Crystal record: Cd3Cu5 (Pmm2)

This crystal was derived from Cd3Zn5 (Pmm2; itself made from Zn by substitution) by replacing Zn by Cu.

Method
PBEsol: plane-wave DFT (VASP), gave the structure
PET-MAD-S 1.6: machine-learned potential, relaxed for itself

Computing times, on virtual CPUs of a shared server
Method | k-points | One run
PBEsol (VASP) | 14×4×8 | 4.4 min on 4 CPUs
PET-MAD-S 1.6 | n/a | under 1 s on 1 CPU
One run is the wall time to compute the 8-atom cell from scratch, at fixed geometry with those k-points, plus any analysis of its bands, orbitals and charges, which differs between methods.

A machine-learned potential finds that this structure, once disturbed, distorts and gains at least 46 meV per atom. The density of states is a broadened average over interpolated bands, and can be 20% or more from the value at the Fermi level itself.

Structure
The crystal is orthorhombic (Pmm2). Its primitive cell in extended XYZ format, in Å:
8
Lattice="2.8197 0 0 0 8.6947 0 0 0 4.7772" pbc="T T T"
Cu 0 2.114 4.044
Cu 0 6.581 4.044
Cu 0 0 0.811
Cu 1.41 2.043 1.48
Cu 1.41 6.651 1.48
Cd 1.41 0 3.206
Cd 1.41 4.347 3.207
Cd 0 4.347 0.837

Properties
Formation energy (eV/atom): PBEsol gives 0.134, PET-MAD-S 1.6 gives 0.134
Volume per atom (Å³): PBEsol gives 14.64, PET-MAD-S 1.6 gives 14.99
Bulk modulus (GPa): PET-MAD-S 1.6 gives 97
Density of states at E_F (states/eV per atom): PBEsol gives 0.32

It has no band gap in PBEsol.

Stability
At 0 K, PET-MAD-S 1.6 finds it unstable, with imaginary vibration in a supercell of 64 atoms (down to 42i cm⁻¹). In PBEsol it is unstable against its elements.